Relaxed structures: W3TaS7Se

The amount of P in W3TaS7Se was varied, by putting it in place of one S atom (site 5 of 7) in cells of 36 and 12 atoms. In each cell the atoms and the lattice relaxed.

P substituting for S (site 5 of 7) in W3TaS7Se (P3m1), 4.76% P, relaxed in PBE+D3(BJ) (VASP):
{"group": "P31m", "cell": {"a": 5.554, "c": 24.231}, "sites": [["P", "1a", 0, 0, 0.5551], ["S", "1a", 0, 0, 0.062], ["S", "1a", 0, 0, 0.1904], ["S", "1a", 0, 0, 0.6885], ["S", "2b", "1/3", "2/3", 0.062], ["S", "2b", "1/3", "2/3", 0.1904], ["S", "2b", "1/3", "2/3", 0.5561], ["S", "2b", "1/3", "2/3", 0.6887], ["S", "3c", 0, 0.6664, 0.3104], ["S", "3c", 0, 0.6667, 0.9432], ["S", "3c", 0, 0.6676, 0.4388], ["Se", "3c", 0, 0.6667, 0.8084], ["Ta", "3c", 0, 0.6665, 0.6218], ["W", "1a", 0, 0, 0.3745], ["W", "1a", 0, 0, 0.8797], ["W", "2b", "1/3", "2/3", 0.3747], ["W", "2b", "1/3", "2/3", 0.8797], ["W", "3c", 0, 0.6667, 0.1262]]}

P substituting for S (site 5 of 7) in W3TaS7Se (P3m1), 14.3% P, relaxed in PBE+D3(BJ) (VASP):
12
Lattice="-3.1869 0 0 1.5934 -2.7599 0 0 0 24.4018" pbc="T T T"
S -1.593 -0.92 1.524
W 0 -1.84 3.086
S -1.593 -0.92 4.648
S 0 -1.84 7.56
W -1.593 -0.92 9.122
S 0 -1.84 10.688
P -1.593 -0.92 13.471
Ta 0 -1.84 15.194
S -1.593 -0.92 16.827
Se 0 -1.84 19.758
W -1.593 -0.92 21.493
S 0 -1.84 23.04
